Relaxed structures: Ge3Si

In Ge3Si, one Ge atom in 48 (site 1 of 3) was replaced by Al or P. All runs used one cell of 64 atoms, in which the atoms and the lattice relaxed.

Ge3Si (P21/m), relaxed in r2SCAN (our DFT code):
{"group": "P2_1/m", "cell": {"a": 6.527, "b": 3.949, "c": 6.841, "beta": 90.02}, "sites": [["Ge", "2e", 0.0614, 0.75, 0.088], ["Ge", "2e", 0.4313, 0.25, 0.5816], ["Ge", "2e", 0.4381, 0.75, 0.085], ["Si", "2e", 0.0602, 0.25, 0.579]]}

Ge3Si (P21/m), relaxed in r2SCAN+rVV10 (our DFT code):
{"group": "P2_1/m", "cell": {"a": 6.509, "b": 3.937, "c": 6.819, "beta": 90.02}, "sites": [["Ge", "2e", 0.0615, 0.75, 0.0879], ["Ge", "2e", 0.4312, 0.25, 0.5816], ["Ge", "2e", 0.4381, 0.75, 0.085], ["Si", "2e", 0.0603, 0.25, 0.579]]}

Al substituting for Ge (site 1 of 3) in Ge3Si (P21/m), 1 in 48, relaxed in r2SCAN (our DFT code):
64
Lattice="6.533 7.9025 -6.8423 6.533 -7.9025 -6.8423 -6.5308 -7.9025 -6.8402" pbc="T T T"
Si 6.893 -4.939 -17.637
Ge 3.721 -10.858 -16.558
Si 6.118 -6.909 -16.566
Ge 3.704 -6.921 -16.534
Ge 2.876 -10.882 -14.278
Ge 2.861 -6.917 -14.251
Ge 6.943 -6.918 -14.292
Ge 2.861 -2.961 -14.251
Ge 6.943 -2.96 -14.292
Ge 9.409 -2.945 -14.276
Ge -0.42 -12.842 -13.071
Ge -0.391 -8.897 -13.078
Ge 3.667 -8.903 -13.096
Ge -0.406 -4.939 -13.082
Ge 3.683 -4.939 -13.1
Ge 6.146 -4.939 -13.085
Ge -0.391 -0.981 -13.078
Ge 3.667 -0.975 -13.096
Ge 6.129 -0.989 -13.082
Ge 10.212 -0.978 -13.095
Si 0.402 -8.899 -10.797
Ge 2.83 -8.896 -10.803
Si 0.395 -4.939 -10.805
Ge 2.819 -4.939 -10.823
Si 6.931 -4.939 -10.803
Si 0.402 -0.979 -10.797
Ge 2.83 -0.982 -10.803
Si 6.928 -0.99 -10.803
Ge 9.345 -0.983 -10.826
Al 2.8 2.963 -10.814
Si 6.916 2.963 -10.802
Ge 9.339 2.963 -10.819
Ge -2.829 -10.86 -9.691
Si -0.415 -10.871 -9.723
Ge 3.732 -10.871 -9.706
Ge -2.812 -6.922 -9.716
Si -0.389 -6.919 -9.727
Ge 3.719 -6.908 -9.712
Si 6.142 -6.912 -9.721
Si -0.389 -2.959 -9.727
Ge 3.719 -2.97 -9.712
Si 6.142 -2.966 -9.721
Ge 3.732 0.993 -9.706
Si 6.139 0.974 -9.715
Ge -3.657 -6.899 -7.436
Ge 0.404 -6.917 -7.445
Ge 2.86 -6.919 -7.432
Ge 6.942 -6.906 -7.442
Ge 0.404 -2.961 -7.445
Ge 2.86 -2.959 -7.432
Ge 6.942 -2.972 -7.442
Ge 2.876 0.97 -7.433
Ge 6.937 0.987 -7.44
Ge 6.937 4.94 -7.44
Ge -0.407 -4.939 -6.254
Ge 3.659 -4.939 -6.267
Ge 3.679 -0.997 -6.253
Ge 3.663 2.963 -6.273
Ge -2.856 -4.939 -6.249
Ge -0.404 -0.987 -6.24
Si 0.395 -0.985 -3.96
Ge 2.812 -0.993 -3.983
Ge 2.823 2.963 -3.986
Si -0.394 -2.95 -2.872

Al substituting for Ge (site 1 of 3) in Ge3Si (P21/m), 1 in 48, relaxed in PBEsol (our DFT code):
64
Lattice="6.5236 7.8974 -6.8369 6.5236 -7.8974 -6.8369 -6.5213 -7.8974 -6.8347" pbc="T T T"
Si 6.876 -4.936 -17.621
Si 6.109 -6.906 -16.554
Ge 3.718 -10.85 -16.547
Ge 3.698 -6.917 -16.521
Ge 2.874 -10.877 -14.269
Ge 6.934 -6.914 -14.284
Ge 6.934 -2.957 -14.284
Ge 9.398 -2.943 -14.267
Ge 2.858 -6.913 -14.239
Ge 2.858 -2.959 -14.239
Ge -0.42 -12.833 -13.06
Ge -0.388 -8.891 -13.066
Ge 3.659 -8.899 -13.084
Ge -0.407 -4.936 -13.07
Ge 3.679 -4.936 -13.088
Ge 6.14 -4.936 -13.074
Ge -0.388 -0.98 -13.066
Ge 3.659 -0.973 -13.084
Ge 6.12 -0.989 -13.07
Ge 10.197 -0.977 -13.083
Si 0.401 -8.894 -10.786
Ge 2.825 -8.892 -10.791
Si 0.393 -4.936 -10.795
Ge 2.813 -4.936 -10.814
Si 6.92 -4.936 -10.792
Si 0.401 -0.978 -10.786
Ge 2.825 -0.98 -10.791
Si 6.916 -0.99 -10.793
Ge 9.328 -0.982 -10.816
Al 2.787 2.962 -10.802
Si 6.904 2.962 -10.792
Ge 9.325 2.962 -10.809
Ge -2.826 -10.852 -9.684
Si -0.415 -10.863 -9.717
Ge 3.73 -10.868 -9.702
Ge -2.805 -6.919 -9.71
Si -0.385 -6.915 -9.721
Ge 3.715 -6.903 -9.707
Si 6.135 -6.907 -9.715
Si -0.385 -2.957 -9.721
Ge 3.715 -2.969 -9.707
Si 6.135 -2.964 -9.715
Ge 3.73 0.996 -9.702
Si 6.135 0.974 -9.709
Ge -3.649 -6.893 -7.432
Ge 0.402 -6.913 -7.441
Ge 2.857 -6.916 -7.428
Ge 6.933 -6.901 -7.437
Ge 0.402 -2.959 -7.441
Ge 2.857 -2.956 -7.428
Ge 6.933 -2.971 -7.437
Ge 2.875 0.968 -7.43
Ge 6.926 0.987 -7.435
Ge 6.926 4.936 -7.435
Ge 3.65 -4.936 -6.262
Ge 3.654 2.962 -6.267
Ge -2.853 -4.936 -6.238
Ge -0.405 -4.936 -6.247
Ge -0.404 -0.985 -6.234
Ge 3.674 -0.997 -6.246
Si 0.393 -0.984 -3.956
Ge 2.805 -0.992 -3.979
Ge 2.818 2.962 -3.98
Si -0.389 -2.948 -2.872

Al substituting for Ge (site 1 of 3) in Ge3Si (P21/m), 1 in 48, relaxed in r2SCAN+rVV10 (our DFT code):
64
Lattice="6.5155 7.8784 -6.821 6.5155 -7.8784 -6.821 -6.5133 -7.8784 -6.819" pbc="T T T"
Si 6.873 -4.924 -17.582
Ge 3.711 -10.825 -16.507
Ge 3.693 -6.9 -16.482
Si 6.1 -6.889 -16.514
Ge 2.868 -10.849 -14.235
Ge 2.853 -6.896 -14.206
Ge 6.925 -6.898 -14.248
Ge 2.853 -2.952 -14.206
Ge 6.925 -2.95 -14.248
Ge 9.384 -2.936 -14.231
Ge 3.657 -8.876 -13.055
Ge 3.674 -4.924 -13.059
Ge 3.657 -0.972 -13.055
Ge 10.185 -0.975 -13.054
Ge -0.42 -12.802 -13.032
Ge -0.39 -8.87 -13.037
Ge -0.406 -4.924 -13.042
Ge 6.129 -4.924 -13.045
Ge -0.39 -0.978 -13.037
Ge 6.111 -0.986 -13.042
Si 0.401 -8.872 -10.763
Ge 2.822 -8.869 -10.769
Si 0.394 -4.924 -10.772
Ge 2.811 -4.924 -10.79
Si 6.913 -4.924 -10.77
Si 0.401 -0.976 -10.763
Ge 2.822 -0.979 -10.769
Si 6.91 -0.987 -10.77
Ge 9.319 -0.979 -10.792
Al 2.792 2.954 -10.78
Si 6.898 2.954 -10.769
Ge 9.314 2.954 -10.785
Ge -2.822 -10.827 -9.661
Si -0.415 -10.838 -9.693
Ge 3.723 -10.837 -9.676
Ge -2.804 -6.902 -9.686
Si -0.388 -6.898 -9.696
Ge 3.709 -6.886 -9.682
Si 6.125 -6.891 -9.691
Si -0.388 -2.95 -9.696
Ge 3.709 -2.962 -9.682
Si 6.125 -2.957 -9.691
Ge 3.723 0.989 -9.676
Si 6.123 0.971 -9.684
Ge -3.648 -6.878 -7.414
Ge 0.403 -6.896 -7.422
Ge 2.852 -6.898 -7.409
Ge 6.924 -6.884 -7.419
Ge 0.403 -2.952 -7.422
Ge 6.924 -2.964 -7.419
Ge 2.852 -2.95 -7.409
Ge 2.868 0.966 -7.41
Ge 6.919 0.984 -7.416
Ge 6.919 4.925 -7.416
Ge 3.653 2.954 -6.254
Ge -2.848 -4.924 -6.23
Ge -0.406 -4.924 -6.235
Ge 3.649 -4.924 -6.248
Ge -0.404 -0.983 -6.221
Ge 3.67 -0.995 -6.233
Ge 2.804 -0.99 -3.971
Ge 2.816 2.954 -3.973
Si 0.395 -0.982 -3.949
Si -0.392 -2.941 -2.863

Al substituting for Ge (site 1 of 3) in Ge3Si (P21/m), 1 in 48, relaxed in HSE06 (VASP):
64
Lattice="6.5267 7.8977 -6.8506 6.5267 -7.8977 -6.8506 -6.5269 -7.8977 -6.8508" pbc="T T T"
Si 6.882 -4.936 -17.66
Ge 3.717 -10.851 -16.58
Ge 3.699 -6.916 -16.554
Si 6.112 -6.904 -16.588
Ge 2.872 -10.876 -14.302
Ge 2.858 -6.913 -14.273
Ge 6.933 -6.914 -14.315
Ge 2.858 -2.959 -14.273
Ge 6.933 -2.958 -14.315
Ge 9.4 -2.944 -14.296
Ge -0.421 -12.834 -13.085
Ge -0.393 -8.892 -13.092
Ge 3.661 -8.899 -13.11
Ge -0.407 -4.936 -13.097
Ge 3.677 -4.936 -13.114
Ge 6.14 -4.936 -13.099
Ge -0.393 -0.98 -13.092
Ge 3.661 -0.973 -13.11
Ge 6.123 -0.989 -13.096
Ge 10.2 -0.977 -13.108
Si 0.397 -8.895 -10.811
Ge 2.824 -8.893 -10.819
Si 0.39 -4.936 -10.819
Ge 2.812 -4.936 -10.838
Si 6.922 -4.936 -10.817
Si 0.397 -0.978 -10.811
Ge 2.824 -0.979 -10.819
Si 6.919 -0.99 -10.816
Ge 9.334 -0.982 -10.839
Al 2.792 2.962 -10.831
Si 6.907 2.962 -10.816
Ge 9.33 2.962 -10.833
Ge -2.828 -10.854 -9.704
Si -0.414 -10.866 -9.738
Ge 3.731 -10.867 -9.715
Ge -2.81 -6.919 -9.729
Si -0.387 -6.915 -9.741
Ge 3.716 -6.905 -9.724
Si 6.139 -6.908 -9.735
Si -0.387 -2.957 -9.741
Ge 3.716 -2.967 -9.724
Si 6.139 -2.964 -9.735
Ge 3.731 0.995 -9.715
Si 6.137 0.974 -9.728
Ge -3.654 -6.894 -7.451
Ge 0.401 -6.912 -7.459
Ge 6.934 -6.901 -7.455
Ge 0.401 -2.96 -7.459
Ge 6.934 -2.971 -7.455
Ge 6.93 0.985 -7.452
Ge 6.93 4.938 -7.452
Ge 2.857 -6.915 -7.445
Ge 2.857 -2.957 -7.445
Ge 2.873 0.969 -7.446
Ge -2.857 -4.936 -6.256
Ge -0.407 -4.936 -6.258
Ge 3.653 -4.936 -6.272
Ge 3.673 -0.997 -6.258
Ge 3.657 2.962 -6.277
Ge -0.404 -0.986 -6.245
Si 0.392 -0.985 -3.966
Ge 2.807 -0.993 -3.989
Ge 2.82 2.962 -3.991
Si -0.389 -2.949 -2.877

P substituting for Ge (site 1 of 3) in Ge3Si (P21/m), 1 in 48, relaxed in r2SCAN (our DFT code):
64
Lattice="6.4947 7.9409 -6.8068 6.4947 -7.9409 -6.8068 -6.5122 -7.9409 -6.8234" pbc="T T T"
Si 6.935 -4.963 -17.567
Ge 3.675 -10.933 -16.462
Si 6.132 -6.951 -16.502
Ge 3.702 -6.943 -16.501
Ge 2.819 -10.904 -14.173
Ge 2.836 -6.943 -14.222
Ge 6.874 -6.943 -14.214
Ge 2.836 -2.983 -14.222
Ge 6.874 -2.983 -14.214
Ge 9.324 -3.004 -14.198
Ge 3.641 -8.916 -13.057
Ge 3.623 -4.963 -13.054
Ge 3.641 -1.01 -13.057
Ge 10.131 -1.007 -13.055
Ge -0.381 -12.904 -13.038
Ge -0.421 -8.926 -13.036
Ge -0.403 -4.963 -13.031
Ge 6.078 -4.963 -13.023
Ge -0.421 -1 -13.036
Ge 6.096 -0.992 -13.025
Si 0.367 -8.92 -10.76
Ge 2.777 -8.925 -10.788
Si 0.376 -4.963 -10.752
Ge 2.791 -4.963 -10.766
Si 0.367 -1.006 -10.76
Ge 2.777 -1.002 -10.788
Ge 9.299 -1.002 -10.755
P 2.799 2.978 -10.764
Ge 9.308 2.978 -10.764
Si 6.869 -4.963 -10.746
Si 6.872 -0.988 -10.745
Si 6.893 2.978 -10.744
Ge -2.792 -10.924 -9.695
Si -0.363 -10.916 -9.695
Ge 3.661 -10.926 -9.691
Ge 3.683 -6.954 -9.659
Si 6.099 -6.952 -9.681
Ge -2.82 -6.934 -9.655
Si -0.403 -6.94 -9.686
Si -0.403 -2.987 -9.686
Ge 3.683 -2.972 -9.659
Si 6.099 -2.974 -9.681
Ge 3.661 1 -9.691
Si 6.096 1.005 -9.691
Ge -3.676 -6.963 -7.366
Ge 6.881 -6.961 -7.404
Ge 0.38 -6.944 -7.408
Ge 2.843 -6.945 -7.376
Ge 0.38 -2.982 -7.408
Ge 2.843 -2.981 -7.376
Ge 6.881 -2.966 -7.404
Ge 2.829 1.019 -7.391
Ge 6.884 0.994 -7.41
Ge 6.884 4.962 -7.41
Ge -2.878 -4.963 -6.212
Ge -0.406 -4.963 -6.198
Ge 3.665 -4.963 -6.227
Ge -0.399 -0.993 -6.218
Ge 3.637 -0.978 -6.248
Ge 3.655 2.978 -6.224
Si 0.378 -0.997 -3.938
Ge 2.805 -0.984 -3.948
Ge 2.791 2.978 -3.947
Si -0.398 -2.99 -2.884

P substituting for Ge (site 1 of 3) in Ge3Si (P21/m), 1 in 48, relaxed in PBEsol (our DFT code):
64
Lattice="6.4831 7.9382 -6.7999 6.4831 -7.9382 -6.7999 -6.502 -7.9382 -6.8178" pbc="T T T"
Si 6.928 -4.961 -17.548
Ge 3.7 -6.94 -16.491
Si 6.126 -6.947 -16.489
Ge 3.668 -10.932 -16.445
Ge 2.813 -10.899 -14.157
Ge 2.831 -6.941 -14.214
Ge 6.859 -6.94 -14.2
Ge 2.831 -2.982 -14.214
Ge 6.859 -2.983 -14.2
Ge 9.307 -3.006 -14.186
Ge -0.376 -12.9 -13.024
Ge -0.422 -8.922 -13.022
Ge 3.634 -8.91 -13.045
Ge -0.399 -4.961 -13.018
Ge 3.611 -4.961 -13.042
Ge 6.064 -4.961 -13.008
Ge -0.422 -1 -13.022
Ge 3.634 -1.012 -13.045
Ge 6.087 -0.991 -13.011
Ge 10.109 -1.01 -13.042
Ge 2.768 -8.921 -10.778
Ge 2.785 -4.961 -10.752
Ge 2.768 -1.001 -10.778
P 2.796 2.977 -10.752
Ge 9.29 2.977 -10.752
Si 0.362 -8.916 -10.748
Si 0.373 -4.961 -10.74
Si 6.853 -4.961 -10.734
Si 0.362 -1.006 -10.748
Si 6.858 -0.987 -10.732
Ge 9.282 -1.003 -10.741
Si 6.879 2.977 -10.731
Ge -2.783 -10.921 -9.691
Si -0.357 -10.914 -9.689
Ge 3.652 -10.925 -9.686
Si 6.09 -6.951 -9.675
Si -0.402 -6.936 -9.679
Si -0.402 -2.986 -9.679
Si 6.09 -2.972 -9.675
Ge 3.652 1.003 -9.686
Si 6.084 1.006 -9.684
Ge 3.678 -6.953 -9.65
Ge -2.815 -6.929 -9.645
Ge 3.678 -2.97 -9.65
Ge -3.67 -6.962 -7.357
Ge 6.866 -6.959 -7.398
Ge 0.377 -6.94 -7.402
Ge 2.839 -6.942 -7.367
Ge 0.377 -2.982 -7.402
Ge 2.839 -2.981 -7.367
Ge 6.866 -2.963 -7.398
Ge 2.824 1.022 -7.386
Ge 6.87 0.993 -7.405
Ge 6.87 4.961 -7.405
Ge -2.877 -4.961 -6.202
Ge -0.407 -4.961 -6.19
Ge 3.66 -4.961 -6.219
Ge -0.396 -0.993 -6.211
Ge 3.626 -0.975 -6.242
Ge 3.65 2.977 -6.216
Si 0.375 -0.998 -3.932
Ge 2.799 -0.982 -3.941
Ge 2.783 2.977 -3.941
Si -0.399 -2.99 -2.884

P substituting for Ge (site 1 of 3) in Ge3Si (P21/m), 1 in 48, relaxed in r2SCAN+rVV10 (our DFT code):
64
Lattice="6.4759 7.9182 -6.7833 6.4759 -7.9182 -6.7833 -6.4951 -7.9182 -6.8015" pbc="T T T"
Si 6.915 -4.949 -17.508
Ge 3.663 -10.902 -16.406
Ge 3.691 -6.923 -16.447
Si 6.113 -6.931 -16.446
Ge 2.825 -6.923 -14.175
Ge 6.854 -6.923 -14.164
Ge 2.825 -2.975 -14.175
Ge 6.854 -2.975 -14.164
Ge 2.808 -10.873 -14.124
Ge 9.296 -2.996 -14.149
Ge -0.382 -12.867 -12.995
Ge -0.422 -8.9 -12.993
Ge 3.63 -8.89 -13.014
Ge -0.403 -4.949 -12.988
Ge 3.611 -4.949 -13.011
Ge 6.058 -4.949 -12.979
Ge -0.422 -0.997 -12.993
Ge 3.63 -1.008 -13.014
Ge 6.077 -0.989 -12.981
Ge 10.102 -1.005 -13.01
Ge 2.768 -8.899 -10.752
Ge 2.768 -0.999 -10.752
Si 0.365 -8.895 -10.724
Si 0.374 -4.949 -10.716
Ge 2.782 -4.949 -10.729
Si 6.849 -4.949 -10.71
Si 0.365 -1.003 -10.724
Si 6.853 -0.985 -10.708
Ge 9.272 -0.999 -10.717
P 2.791 2.969 -10.728
Si 6.873 2.969 -10.707
Ge 9.281 2.969 -10.727
Ge -2.785 -10.893 -9.664
Si -0.363 -10.885 -9.662
Ge 3.65 -10.895 -9.658
Si -0.404 -6.92 -9.653
Si -0.404 -2.978 -9.653
Ge 3.65 0.998 -9.658
Si 6.077 1.002 -9.658
Ge -2.813 -6.914 -9.623
Ge 3.672 -6.934 -9.626
Si 6.081 -6.932 -9.648
Ge 3.672 -2.964 -9.626
Si 6.081 -2.965 -9.648
Ge 0.379 -6.924 -7.383
Ge 6.861 -6.941 -7.378
Ge 0.379 -2.974 -7.383
Ge 6.861 -2.957 -7.378
Ge 2.82 1.016 -7.366
Ge 6.865 0.991 -7.385
Ge 6.865 4.948 -7.385
Ge -3.667 -6.943 -7.341
Ge 2.834 -6.925 -7.349
Ge 2.834 -2.972 -7.349
Ge -2.87 -4.949 -6.192
Ge -0.407 -4.949 -6.178
Ge 3.655 -4.949 -6.206
Ge -0.399 -0.99 -6.198
Ge 3.626 -0.974 -6.227
Ge 3.645 2.969 -6.203
Si 0.377 -0.994 -3.925
Ge 2.796 -0.98 -3.934
Ge 2.782 2.969 -3.933
Si -0.399 -2.982 -2.875

P substituting for Ge (site 1 of 3) in Ge3Si (P21/m), 1 in 48, relaxed in HSE06 (VASP):
64
Lattice="6.4867 7.9452 -6.8111 6.4867 -7.9452 -6.8111 -6.5009 -7.9452 -6.8246" pbc="T T T"
Si 6.933 -4.966 -17.573
Ge 3.674 -10.94 -16.468
Si 6.132 -6.955 -16.513
Ge 3.704 -6.946 -16.509
Ge 2.82 -10.91 -14.177
Ge 2.836 -6.947 -14.23
Ge 6.866 -6.947 -14.223
Ge 2.836 -2.985 -14.23
Ge 6.866 -2.985 -14.223
Ge 9.315 -3.007 -14.207
Ge 3.638 -8.92 -13.061
Ge 3.619 -4.966 -13.059
Ge 3.638 -1.011 -13.061
Ge 10.117 -1.009 -13.062
Ge -0.372 -12.911 -13.042
Ge -0.416 -8.93 -13.041
Ge -0.397 -4.966 -13.036
Ge 6.073 -4.966 -13.029
Ge -0.416 -1.001 -13.041
Ge 6.093 -0.993 -13.031
Si 0.366 -8.924 -10.763
Ge 2.773 -8.929 -10.793
Si 0.375 -4.966 -10.755
Ge 2.789 -4.966 -10.77
Si 6.858 -4.966 -10.75
Si 0.366 -1.007 -10.763
Ge 2.773 -1.002 -10.793
Ge 9.287 -1.002 -10.76
P 2.798 2.979 -10.768
Ge 9.296 2.979 -10.769
Si 6.861 -0.988 -10.748
Si 6.882 2.979 -10.748
Ge -2.783 -10.931 -9.698
Si -0.354 -10.922 -9.702
Ge 3.655 -10.936 -9.699
Ge 3.68 -6.958 -9.664
Si 6.094 -6.956 -9.689
Ge -2.813 -6.937 -9.657
Si -0.397 -6.943 -9.692
Si -0.397 -2.988 -9.692
Ge 3.68 -2.973 -9.664
Si 6.094 -2.975 -9.689
Ge 3.655 1.004 -9.699
Si 6.089 1.007 -9.699
Ge -3.667 -6.966 -7.366
Ge 6.871 -6.965 -7.41
Ge 0.38 -6.947 -7.413
Ge 2.843 -6.949 -7.379
Ge 0.38 -2.984 -7.413
Ge 2.843 -2.983 -7.379
Ge 6.871 -2.967 -7.41
Ge 2.829 1.02 -7.396
Ge 6.874 0.995 -7.418
Ge 6.874 4.964 -7.418
Ge 3.63 -0.977 -6.25
Ge -2.875 -4.966 -6.207
Ge -0.403 -4.966 -6.199
Ge 3.662 -4.966 -6.228
Ge -0.394 -0.994 -6.22
Ge 3.65 2.979 -6.226
Si 0.374 -0.998 -3.937
Ge 2.8 -0.984 -3.949
Ge 2.786 2.979 -3.948
Si -0.398 -2.993 -2.888
